Relaxed structures: HfPd9Bi2

One point defect at a time was put into HfPd9Bi2: Pd vacancy (site 2 of 4); Pd vacancy (site 4 of 4); Bi interstitial. The perfect cell has 24 atoms. Its lattice was held, and the atoms relaxed.

A neutral Pd vacancy (site 2 of 4) in HfPd9Bi2 (P4/mmm), 24-atom cell, relaxed in r2SCAN:
{"group": "Fmmm", "cell": {"a": 8.106, "b": 8.106, "c": 24.493}, "sites": [["Bi", "16n", 0.2421, 0, 0.0816], ["Hf", "8d", 0.25, 0, 0.25], ["Pd", "4b", 0, 0, 0.5], ["Pd", "8c", 0, 0.25, 0.25], ["Pd", "8e", 0.25, 0.25, 0], ["Pd", "8i", 0, 0, 0.1717], ["Pd", "8i", 0, 0, 0.3283], ["Pd", "16j", 0.25, 0.25, 0.1712], ["Pd", "16m", 0, 0.2453, 0.4147]]}

A neutral Pd vacancy (site 2 of 4) in HfPd9Bi2 (P4/mmm), 24-atom cell, relaxed in PBEsol:
{"group": "Fmmm", "cell": {"a": 8.046, "b": 8.046, "c": 24.283}, "sites": [["Bi", "16n", 0.2404, 0, 0.0817], ["Hf", "8d", 0.25, 0, 0.25], ["Pd", "4b", 0, 0, 0.5], ["Pd", "8c", 0, 0.25, 0.25], ["Pd", "8e", 0.25, 0.25, 0], ["Pd", "8i", 0, 0, 0.1711], ["Pd", "8i", 0, 0, 0.3288], ["Pd", "16j", 0.25, 0.25, 0.1707], ["Pd", "16m", 0, 0.2435, 0.415]]}

A neutral Pd vacancy (site 4 of 4) in HfPd9Bi2 (P4/mmm), 24-atom cell, relaxed in r2SCAN:
23
Lattice="-4.0532 4.0532 0 -4.0532 -4.0532 0 0 -4.0532 12.2467" pbc="T T T"
Hf -4.053 -4.039 0.017
Pd -6.024 -2.027 0.039
Pd -2.082 -2.027 0.039
Hf -4.053 -0.014 0.017
Pd -6.08 0 1.916
Pd -2.027 0 1.916
Pd -4.053 2.027 1.878
Bi -4.053 -3.967 3.988
Pd -6.142 -2.027 4.034
Pd -1.964 -2.027 4.034
Bi -4.053 -0.086 3.988
Pd -4.053 -2.027 6.113
Pd -6.08 0 6.095
Pd -2.027 0 6.095
Pd -4.053 2.027 6.116
Bi -4.053 -4.069 8.15
Pd -6.059 -2.027 8.236
Pd -2.047 -2.027 8.236
Bi -4.053 0.016 8.15
Pd -4.053 -6.08 10.35
Pd -6.08 -4.053 10.37
Pd -2.027 -4.053 10.37
Pd -4.053 -2.027 10.397

A neutral Pd vacancy (site 4 of 4) in HfPd9Bi2 (P4/mmm), 24-atom cell, relaxed in PBEsol:
23
Lattice="-4.0228 4.0228 0 -4.0228 -4.0228 0 0 -4.0228 12.1417" pbc="T T T"
Hf -4.023 -4.004 0.023
Pd -5.995 -2.011 0.032
Pd -2.051 -2.011 0.032
Hf -4.023 -0.019 0.023
Pd -6.034 0 1.912
Pd -2.011 0 1.912
Pd -4.023 2.011 1.878
Bi -4.023 -3.92 3.944
Bi -4.023 -0.103 3.944
Pd -6.115 -2.011 4.015
Pd -1.931 -2.011 4.015
Pd -6.034 0 6.044
Pd -2.011 0 6.044
Pd -4.023 -2.011 6.062
Pd 0 -2.011 6.071
Bi -4.023 -4.036 8.095
Bi -4.023 0.014 8.095
Pd -6.017 -2.011 8.152
Pd -2.028 -2.011 8.152
Pd -4.023 -6.034 10.253
Pd -6.034 -4.023 10.265
Pd -2.011 -4.023 10.265
Pd -4.023 -2.011 10.284

A neutral Bi interstitial in HfPd9Bi2 (P4/mmm), 24-atom cell, relaxed in r2SCAN:
{"group": "I4/m", "cell": {"a": 5.732, "c": 24.493}, "sites": [["Bi", "2a", 0, 0, 0], ["Bi", "8g", 0, 0.5, 0.0953], ["Hf", "4d", 0, 0.5, 0.25], ["Pd", "4e", 0, 0, 0.1058], ["Pd", "4e", 0, 0, 0.2475], ["Pd", "4e", 0, 0, 0.4072], ["Pd", "8h", 0.1012, 0.2921, 0.5], ["Pd", "16i", 0.2423, 0.7563, 0.3232]]}

A neutral Bi interstitial in HfPd9Bi2 (P4/mmm), 24-atom cell, relaxed in PBEsol:
{"group": "I4/m", "cell": {"a": 5.689, "c": 24.283}, "sites": [["Bi", "2a", 0, 0, 0], ["Bi", "8g", 0, 0.5, 0.0952], ["Hf", "4d", 0, 0.5, 0.25], ["Pd", "4e", 0, 0, 0.1059], ["Pd", "4e", 0, 0, 0.2474], ["Pd", "4e", 0, 0, 0.4074], ["Pd", "8h", 0.1024, 0.2916, 0.5], ["Pd", "16i", 0.2423, 0.7567, 0.3235]]}
